Relaxed structures: TiTaCo2Al4

In TiTaCo2Al4, a fraction x of the Co atoms was replaced by Ru. Every composition used one cell of 16 atoms with 4 of these sites, and the atoms and the lattice relaxed.

TiTaCo2Al4 (P4mm), relaxed in PBEsol (VASP):
{"group": "P4mm", "cell": {"a": 3.826, "c": 7.804}, "sites": [["Al", "1a", 0, 0, 0.4536], ["Al", "1b", 0.5, 0.5, 0.0499], ["Al", "2c", 0, 0.5, 0.749], ["Co", "2c", 0, 0.5, 0.2521], ["Ta", "1a", 0, 0, 0.029], ["Ti", "1b", 0.5, 0.5, 0.4651]]}

Ti2Ta2Co3RuAl8 (Fmm2), relaxed in PBEsol (VASP):
{"group": "Fmm2", "cell": {"a": 7.723, "b": 7.761, "c": 15.626}, "sites": [["Al", "4a", 0, 0, 0.3759], ["Al", "4a", 0, 0, 0.8743], ["Al", "8b", 0.25, 0.25, 0.3751], ["Al", "8c", 0, 0.2461, 0.0216], ["Al", "8d", 0.2496, 0, 0.2274], ["Co", "4a", 0, 0, 0.1246], ["Co", "8b", 0.25, 0.25, 0.1246], ["Ru", "4a", 0, 0, 0.6227], ["Ta", "8c", 0, 0.246, 0.2352], ["Ti", "8d", 0.2477, 0, 0.0174]]}

TiTaCoRuAl4 (Pmm2), relaxed in r2SCAN (VASP):
{"group": "Pmm2", "cell": {"a": 3.916, "b": 3.949, "c": 7.805}, "sites": [["Al", "1a", 0, 0, 0.4602], ["Al", "1b", 0, 0.5, 0.7505], ["Al", "1c", 0.5, 0, 0.7501], ["Al", "1d", 0.5, 0.5, 0.0414], ["Co", "1c", 0.5, 0, 0.2495], ["Ru", "1b", 0, 0.5, 0.2536], ["Ta", "1a", 0, 0, 0.029], ["Ti", "1d", 0.5, 0.5, 0.4657]]}

TiTaCoRuAl4 (Pmm2), relaxed in PBEsol (VASP):
{"group": "Pmm2", "cell": {"a": 3.9, "b": 3.936, "c": 7.796}, "sites": [["Al", "1a", 0, 0, 0.4609], ["Al", "1b", 0, 0.5, 0.7502], ["Al", "1c", 0.5, 0, 0.7498], ["Al", "1d", 0.5, 0.5, 0.0412], ["Co", "1c", 0.5, 0, 0.2496], ["Ru", "1b", 0, 0.5, 0.2537], ["Ta", "1a", 0, 0, 0.0299], ["Ti", "1d", 0.5, 0.5, 0.4647]]}

Ti2Ta2CoRu3Al8 (Fmm2), relaxed in PBEsol (VASP):
{"group": "Fmm2", "cell": {"a": 7.954, "b": 7.99, "c": 15.405}, "sites": [["Al", "4a", 0, 0, 0.3757], ["Al", "4a", 0, 0, 0.8748], ["Al", "8b", 0.25, 0.25, 0.3752], ["Al", "8c", 0, 0.2486, 0.2313], ["Al", "8d", 0.2442, 0, 0.0173], ["Co", "4a", 0, 0, 0.1261], ["Ru", "4a", 0, 0, 0.6228], ["Ru", "8b", 0.25, 0.25, 0.1235], ["Ta", "8d", 0.2478, 0, 0.2346], ["Ti", "8c", 0, 0.2498, 0.0184]]}

TiTaRu2Al4 (P4mm), relaxed in PBEsol (VASP):
{"group": "P4mm", "cell": {"a": 4.061, "c": 7.535}, "sites": [["Al", "1a", 0, 0, 0.0332], ["Al", "1b", 0.5, 0.5, 0.4715], ["Al", "2c", 0, 0.5, 0.7488], ["Ru", "2c", 0, 0.5, 0.2532], ["Ta", "1b", 0.5, 0.5, 0.0292], ["Ti", "1a", 0, 0, 0.4621]]}
